Relaxed structures: MoSTe

In a sheet of MoSTe, every Mo atom was replaced by Sn, W or Re. Each began in the structure of MoSTe, and the atoms and the in-plane lattice relaxed within its symmetry.

A sheet of SnSTe, unstable to distortion according to a learned potential, relaxed in PBE (VASP):
3
Lattice="3.6381 0 0 -1.8191 3.1507 0 0 0 16.444" pbc="T T F"
Te 1.819 1.05 6.101
Sn 0 0 8.623
S 1.819 1.05 10.162

A sheet of SnSTe, held on the lattice of MoSTe, relaxed in PBE (VASP):
3
Lattice="3.3655 0 0 -1.6827 2.9146 0 0 0 16.3841" pbc="T T F"
Te 1.683 0.972 5.006
Sn 0 0 9.077
S 1.683 0.972 10.716
